Trigonal SnZn3Se4 from first principles

SnZn3Se4 was modelled from CdZn3Se4 (R3m; itself made from ZnSe by substitution) by replacing Cd by Sn.

Method
We optimised the atoms and lattice with plane-wave HSE06 in our DFT code, keeping the symmetry. We then ran LDA+U+SOC (VASP; U = 7.5 eV on Zn d) on the result. For comparison we relaxed it with r2SCAN (our DFT code).

Computing times, on virtual CPUs of a shared AMD EPYC server
Method | k-points | One run
HSE06 (our DFT code) | 4×4×4 | 87 s on 2 CPUs
r2SCAN (our DFT code) | 7×7×7 | 1.8 min on 1 CPU
LDA+U+SOC (VASP) | 7×7×7 | not given
r2SCAN+rVV10 (VASP) | 7×7×7 | not given
CAM-B3LYP (our DFT code) | 4×4×4 | 1.9 min on 2 CPUs
One run is the wall time to compute the 8-atom cell from scratch, at fixed geometry with those k-points, plus any analysis of its bands, orbitals and charges, which differs between methods. Semilocal runs correct the energies, forces and stresses of HSE06 (our DFT code) and CAM-B3LYP (our DFT code) for a coarse k-mesh, and a single run's time leaves them out.

A machine-learned potential finds that this structure, once disturbed, distorts and gains at least 50 meV per atom. The HSE06 k-mesh is coarse, which can put its gap about 0.05 eV off.

Properties
Property | Method and value
Band gap (eV) | HSE06 gives 1.03, r2SCAN gives 0.55, LDA+U+SOC gives 0.46
Formation energy (eV/atom) | HSE06 gives −0.660, r2SCAN gives −0.643
Volume per atom (Å³) | HSE06 gives 26.17, r2SCAN gives 25.75
Harmonic-mean electron mass (m_e) | r2SCAN gives 0.624

In HSE06 the gap is indirect. CAM-B3LYP typically makes a semiconductor's gap 2.5 eV too wide. The hybrid CAM-B3LYP in our DFT code disagrees on the band gap, giving 3.37 eV. TM in the program VASP has no result, as its relaxation didn't settle in 14 steps.

Stability
At 0 K, HSE06 finds a vibration that is very soft or unstable.

Structure
{"space_group": "R3m (No. 160, hexagonal axes)", "abc_angstrom": [4.054, 4.054, 44.139], "angles": [90, 90, 120], "sites": [["Zn", "3a", 0, 0, 0.9999], ["Zn", "3a", 0, 0, 0.7408], ["Zn", "3a", 0, 0, 0.2591], ["Se", "3a", 0, 0, 0.6831], ["Se", "3a", 0, 0, 0.425], ["Se", "3a", 0, 0, 0.2009], ["Se", "3a", 0, 0, 0.9419], ["Sn", "3a", 0, 0, 0.4994]]}